Relaxed structures: ScAl3O6

Films of ScAl3O6 with (10-10) faces were cut to different thicknesses. Each has the bulk's composition, and bare surfaces. The in-plane lattice was held at the bulk's, and all atoms relaxed.

ScAl3O6 (P-3m1), relaxed in PBE (GPAW):
{"group": "P-3m1", "cell": {"a": 3.144, "c": 11.709}, "sites": [["Al", "1b", 0, 0, 0.5], ["Al", "2d", "1/3", "2/3", 0.2557], ["O", "2c", 0, 0, 0.2554], ["O", "2d", "1/3", "2/3", 0.0913], ["O", "2d", "1/3", "2/3", 0.4212], ["Sc", "1a", 0, 0, 0]]}

The (10-10) surface of ScAl3O6 (P-3m1), 5.4 Å film, relaxed in PBE (GPAW):
20
Lattice="3.1441 0 0 0 11.7087 0 0 0 17.5278" pbc="T T F"
O 0 1.367 6.384
O 0 4.757 6.753
Al 0 3.008 7.044
O 1.572 8.719 6.985
Sc 1.572 0.467 7.437
Al 1.572 5.664 7.61
Al 0 8.892 7.693
O 1.572 2.782 7.926
O 0 10.866 7.987
O 0 6.735 8.165
O 1.572 4.974 9.363
O 1.572 0.843 9.541
O 0 8.927 9.602
Al 1.572 2.817 9.834
Al 0 6.045 9.918
Sc 0 11.241 10.091
O 0 2.99 10.543
Al 1.572 8.701 10.483
O 1.572 6.952 10.775
O 1.572 10.342 11.144

The (10-10) surface of ScAl3O6 (P-3m1), 8.2 Å film, relaxed in PBE (GPAW):
30
Lattice="3.1441 0 0 0 11.7087 0 0 0 20.2445" pbc="T T F"
O 0 1.412 6.212
O 0 4.868 6.701
Al 0 3.096 6.803
O 1.572 8.644 7.238
Sc 1.572 0.476 7.263
O 1.572 2.882 7.693
Al 1.572 5.715 7.706
Al 0 8.999 7.904
O 0 10.931 7.936
O 0 6.606 8.402
O 1.572 1.035 9.267
O 1.572 4.792 9.41
Al 1.572 2.925 9.571
O 0 8.96 9.79
Sc 0 0 10.122
Al 0 5.854 10.122
O 0 2.749 10.454
Al 1.572 8.784 10.674
O 1.572 6.917 10.835
O 1.572 10.674 10.978
O 0 5.102 11.843
O 0 0.777 12.309
Al 0 2.71 12.341
Al 1.572 5.994 12.539
O 1.572 8.827 12.551
O 1.572 3.064 13.006
Sc 1.572 11.233 12.981
Al 0 8.613 13.441
O 0 6.841 13.543
O 0 10.297 14.032

The (10-10) surface of ScAl3O6 (P-3m1), 10.9 Å film, relaxed in PBE (GPAW):
40
Lattice="3.1441 0 0 0 11.7087 0 0 0 22.9613" pbc="T T F"
O 0 1.41 6.231
Al 0 3.149 6.756
O 0 4.955 6.75
Sc 1.572 0.406 7.233
O 1.572 8.408 7.287
O 1.572 2.945 7.605
Al 1.572 5.83 7.743
O 0 10.79 7.896
Al 0 8.747 8.002
O 0 6.679 8.525
O 1.572 1.009 9.19
Al 1.572 2.913 9.419
O 1.572 4.834 9.409
O 0 8.94 9.912
Sc 0 11.505 10.021
Al 0 5.797 10.208
O 0 2.908 10.278
Al 1.572 8.775 10.851
O 1.572 6.824 11.009
O 1.572 10.688 11.037
O 0 1.021 11.924
O 0 4.885 11.952
Al 0 2.934 12.111
O 1.572 8.801 12.684
Al 1.572 5.912 12.753
Sc 1.572 0.204 12.94
O 1.572 2.768 13.05
Al 0 8.795 13.542
O 0 6.875 13.552
O 0 10.7 13.771
O 1.572 5.03 14.437
Al 1.572 2.961 14.96
O 1.572 0.919 15.065
Al 0 5.878 15.218
O 0 8.764 15.356
O 0 3.301 15.675
Sc 0 11.303 15.728
O 1.572 6.753 16.211
Al 1.572 8.56 16.206
O 1.572 10.299 16.73
